Relaxed structures: LiO

In LiO, every Li atom was replaced by Na or K. Each began in the structure of LiO, and the atoms and the lattice relaxed within its symmetry.

LiO (P-62m), relaxed in BEEF-vdW (VASP):
{"group": "P-62m", "cell": {"a": 5.372, "c": 4.011}, "sites": [["Li", "3f", 0, 0.3144, 0], ["Li", "3g", 0, 0.6486, 0.5], ["O", "2e", 0, 0, 0.3085], ["O", "4h", "1/3", "2/3", 0.1927]]}

LiO (P-62m), relaxed in rSCAN (VASP):
{"group": "P-62m", "cell": {"a": 5.291, "c": 3.941}, "sites": [["Li", "3f", 0, 0.3137, 0], ["Li", "3g", 0, 0.6479, 0.5], ["O", "2e", 0, 0, 0.3082], ["O", "4h", "1/3", "2/3", 0.193]]}

NaO (P-62m), relaxed in r2SCAN (our DFT code):
{"group": "P-62m", "cell": {"a": 6.156, "c": 4.435}, "sites": [["Na", "3f", 0, 0.2999, 0], ["Na", "3g", 0, 0.6343, 0.5], ["O", "2e", 0, 0, 0.3289], ["O", "4h", "1/3", "2/3", 0.1731]]}

NaO (P-62m), relaxed in BEEF-vdW (VASP):
{"group": "P-62m", "cell": {"a": 6.292, "c": 4.538}, "sites": [["Na", "3f", 0, 0.301, 0], ["Na", "3g", 0, 0.6355, 0.5], ["O", "2e", 0, 0, 0.3291], ["O", "4h", "1/3", "2/3", 0.1729]]}

NaO (P-62m), relaxed in rSCAN (VASP):
{"group": "P-62m", "cell": {"a": 6.127, "c": 4.415}, "sites": [["Na", "3f", 0, 0.2991, 0], ["Na", "3g", 0, 0.6333, 0.5], ["O", "2e", 0, 0, 0.3278], ["O", "4h", "1/3", "2/3", 0.1743]]}

KO (P-62m), relaxed in r2SCAN (our DFT code):
{"group": "P-62m", "cell": {"a": 7.007, "c": 5.053}, "sites": [["K", "3f", 0, 0.2937, 0], ["K", "3g", 0, 0.6322, 0.5], ["O", "2e", 0, 0, 0.3509], ["O", "4h", "1/3", "2/3", 0.1508]]}

KO (P-62m), relaxed in BEEF-vdW (VASP):
{"group": "P-62m", "cell": {"a": 7.21, "c": 5.189}, "sites": [["K", "3f", 0, 0.2961, 0], ["K", "3g", 0, 0.6339, 0.5], ["O", "2e", 0, 0, 0.3512], ["O", "4h", "1/3", "2/3", 0.1505]]}
